Relaxed structures: La3AgAl3Ge2

In La3AgAl3Ge2, every Ag atom was replaced by Cu, Rh or Cd. Each began in the structure of La3AgAl3Ge2, and the atoms and the lattice relaxed within its symmetry.

La3AgAl3Ge2 (P-62m), relaxed in HSE06:
{"group": "P-62m", "cell": {"a": 7.347, "c": 4.48}, "sites": [["Ag", "1a", 0, 0, 0], ["Al", "3g", 0, 0.2308, 0.5], ["Ge", "2d", "1/3", "2/3", 0.5], ["La", "3f", 0, 0.5856, 0]]}

La3AgAl3Ge2 (P-62m), relaxed in HISS+SOC:
{"group": "P-62m", "cell": {"a": 7.339, "c": 4.48}, "sites": [["Ag", "1a", 0, 0, 0], ["Al", "3g", 0, 0.2308, 0.5], ["Ge", "2d", "1/3", "2/3", 0.5], ["La", "3f", 0, 0.5856, 0]]}

La3CuAl3Ge2 (P-62m), relaxed in PBEsol:
{"group": "P-62m", "cell": {"a": 7.237, "c": 4.337}, "sites": [["Al", "3g", 0, 0.2246, 0.5], ["Cu", "1a", 0, 0, 0], ["Ge", "2d", "1/3", "2/3", 0.5], ["La", "3f", 0, 0.596, 0]]}

La3CuAl3Ge2 (P-62m), relaxed in HSE06:
{"group": "P-62m", "cell": {"a": 7.324, "c": 4.382}, "sites": [["Al", "3g", 0, 0.2244, 0.5], ["Cu", "1a", 0, 0, 0], ["Ge", "2d", "1/3", "2/3", 0.5], ["La", "3f", 0, 0.5973, 0]]}

La3CuAl3Ge2 (P-62m), relaxed in HISS+SOC:
{"group": "P-62m", "cell": {"a": 7.316, "c": 4.382}, "sites": [["Al", "3g", 0, 0.2243, 0.5], ["Cu", "1a", 0, 0, 0], ["Ge", "2d", "1/3", "2/3", 0.5], ["La", "3f", 0, 0.597, 0]]}

La3RhAl3Ge2 (P-62m), relaxed in HSE06:
{"group": "P-62m", "cell": {"a": 7.276, "c": 4.388}, "sites": [["Al", "3g", 0, 0.2207, 0.5], ["Ge", "2d", "1/3", "2/3", 0.5], ["La", "3f", 0, 0.5906, 0], ["Rh", "1a", 0, 0, 0]]}

La3RhAl3Ge2 (P-62m), relaxed in HISS+SOC:
{"group": "P-62m", "cell": {"a": 7.265, "c": 4.388}, "sites": [["Al", "3g", 0, 0.2206, 0.5], ["Ge", "2d", "1/3", "2/3", 0.5], ["La", "3f", 0, 0.5901, 0], ["Rh", "1a", 0, 0, 0]]}

La3CdAl3Ge2 (P-62m), relaxed in PBEsol:
{"group": "P-62m", "cell": {"a": 7.344, "c": 4.44}, "sites": [["Al", "3g", 0, 0.2413, 0.5], ["Cd", "1a", 0, 0, 0], ["Ge", "2d", "1/3", "2/3", 0.5], ["La", "3f", 0, 0.586, 0]]}

La3CdAl3Ge2 (P-62m), relaxed in HSE06:
{"group": "P-62m", "cell": {"a": 7.437, "c": 4.467}, "sites": [["Al", "3g", 0, 0.2423, 0.5], ["Cd", "1a", 0, 0, 0], ["Ge", "2d", "1/3", "2/3", 0.5], ["La", "3f", 0, 0.5879, 0]]}

La3CdAl3Ge2 (P-62m), relaxed in HISS+SOC:
{"group": "P-62m", "cell": {"a": 7.425, "c": 4.465}, "sites": [["Al", "3g", 0, 0.2416, 0.5], ["Cd", "1a", 0, 0, 0], ["Ge", "2d", "1/3", "2/3", 0.5], ["La", "3f", 0, 0.5876, 0]]}
